Relaxed structures: HfTi3Zn4

In HfTi3Zn4, every Ti atom was replaced by Ni, Zr or Nb. Each began in the structure of HfTi3Zn4, and the atoms and the lattice relaxed within its symmetry.

HfTi3Zn4 (I4/mmm), relaxed in LDA (VASP):
{"group": "I4/mmm", "cell": {"a": 5.654, "c": 7.5}, "sites": [["Hf", "2a", 0, 0, 0], ["Ti", "2b", 0, 0, 0.5], ["Ti", "4c", 0, 0.5, 0], ["Zn", "8f", 0.25, 0.25, 0.25]]}

HfTi3Zn4 (I4/mmm), relaxed in vdW-DF-cx (SIESTA):
{"group": "I4/mmm", "cell": {"a": 5.683, "c": 7.653}, "sites": [["Hf", "2a", 0, 0, 0], ["Ti", "2b", 0, 0, 0.5], ["Ti", "4c", 0, 0.5, 0], ["Zn", "8f", 0.25, 0.25, 0.25]]}

HfNi3Zn4 (I4/mmm), unstable to distortion according to a learned potential, relaxed in PBEsol (our DFT code):
{"group": "I4/mmm", "cell": {"a": 5.112, "c": 8.11}, "sites": [["Hf", "2a", 0, 0, 0], ["Ni", "2b", 0, 0, 0.5], ["Ni", "4c", 0, 0.5, 0], ["Zn", "8f", 0.25, 0.25, 0.25]]}

HfNi3Zn4 (I4/mmm), unstable to distortion according to a learned potential, relaxed in LDA (VASP):
{"group": "I4/mmm", "cell": {"a": 5.049, "c": 8.042}, "sites": [["Hf", "2a", 0, 0, 0], ["Ni", "2b", 0, 0, 0.5], ["Ni", "4c", 0, 0.5, 0], ["Zn", "8f", 0.25, 0.25, 0.25]]}

HfNi3Zn4 (I4/mmm), unstable to distortion according to a learned potential, relaxed in HSE06 (our DFT code):
{"group": "I4/mmm", "cell": {"a": 5.149, "c": 8.307}, "sites": [["Hf", "2a", 0, 0, 0], ["Ni", "2b", 0, 0, 0.5], ["Ni", "4c", 0, 0.5, 0], ["Zn", "8f", 0.25, 0.25, 0.25]]}

HfZr3Zn4 (Im-3m), relaxed in PBEsol (our DFT code):
{"group": "Im-3m", "cell": {"a": 6.568}, "sites": [["Hf", "2a", 0, 0, 0], ["Zn", "8c", 0.25, 0.25, 0.25], ["Zr", "6b", 0, 0, 0.5]]}

HfZr3Zn4 (Im-3m), relaxed in LDA (VASP):
{"group": "Im-3m", "cell": {"a": 6.509}, "sites": [["Hf", "2a", 0, 0, 0], ["Zn", "8c", 0.25, 0.25, 0.25], ["Zr", "6b", 0, 0, 0.5]]}

HfZr3Zn4 (Im-3m), relaxed in HSE06 (our DFT code):
{"group": "Im-3m", "cell": {"a": 6.647}, "sites": [["Hf", "2a", 0, 0, 0], ["Zn", "8c", 0.25, 0.25, 0.25], ["Zr", "6b", 0, 0, 0.5]]}

HfNb3Zn4 (I4/mmm), relaxed in PBEsol (our DFT code):
{"group": "I4/mmm", "cell": {"a": 5.699, "c": 7.84}, "sites": [["Hf", "2a", 0, 0, 0], ["Nb", "2b", 0, 0, 0.5], ["Nb", "4c", 0, 0.5, 0], ["Zn", "8f", 0.25, 0.25, 0.25]]}

HfNb3Zn4 (I4/mmm), relaxed in LDA (VASP):
{"group": "I4/mmm", "cell": {"a": 5.648, "c": 7.771}, "sites": [["Hf", "2a", 0, 0, 0], ["Nb", "2b", 0, 0, 0.5], ["Nb", "4c", 0, 0.5, 0], ["Zn", "8f", 0.25, 0.25, 0.25]]}

HfNb3Zn4 (I4/mmm), relaxed in HSE06 (our DFT code):
{"group": "I4/mmm", "cell": {"a": 5.758, "c": 7.949}, "sites": [["Hf", "2a", 0, 0, 0], ["Nb", "2b", 0, 0, 0.5], ["Nb", "4c", 0, 0.5, 0], ["Zn", "8f", 0.25, 0.25, 0.25]]}

HfNb3Zn4 (I4/mmm), relaxed in vdW-DF-cx (SIESTA):
{"group": "I4/mmm", "cell": {"a": 5.69, "c": 7.841}, "sites": [["Hf", "2a", 0, 0, 0], ["Nb", "2b", 0, 0, 0.5], ["Nb", "4c", 0, 0.5, 0], ["Zn", "8f", 0.25, 0.25, 0.25]]}

HfNi3Zn4 (I4/mmm), held on the lattice of HfTi3Zn4, spin-polarized, relaxed in r2SCAN (our DFT code):
{"group": "I4/mmm", "cell": {"a": 5.852, "c": 7.426}, "sites": [["Hf", "2a", 0, 0, 0], ["Ni", "2b", 0, 0, 0.5], ["Ni", "4c", 0, 0.5, 0], ["Zn", "8f", 0.25, 0.25, 0.25]]}

HfNi3Zn4 (I4/mmm), held on the lattice of HfTi3Zn4, spin-polarized, relaxed in PBEsol (our DFT code):
{"group": "I4/mmm", "cell": {"a": 5.747, "c": 7.518}, "sites": [["Hf", "2a", 0, 0, 0], ["Ni", "2b", 0, 0, 0.5], ["Ni", "4c", 0, 0.5, 0], ["Zn", "8f", 0.25, 0.25, 0.25]]}

HfNi3Zn4 (I4/mmm), held on the lattice of HfTi3Zn4, spin-polarized, relaxed in LDA (VASP):
{"group": "I4/mmm", "cell": {"a": 5.655, "c": 7.5}, "sites": [["Hf", "2a", 0, 0, 0], ["Ni", "2b", 0, 0, 0.5], ["Ni", "4c", 0, 0.5, 0], ["Zn", "8f", 0.25, 0.25, 0.25]]}

HfNi3Zn4 (I4/mmm), held on the lattice of HfTi3Zn4, spin-polarized, relaxed in HSE06 (our DFT code) (doubtful):
{"group": "I4/mmm", "cell": {"a": 5.929, "c": 7.362}, "sites": [["Hf", "2a", 0, 0, 0], ["Ni", "2b", 0, 0, 0.5], ["Ni", "4c", 0, 0.5, 0], ["Zn", "8f", 0.25, 0.25, 0.25]]}
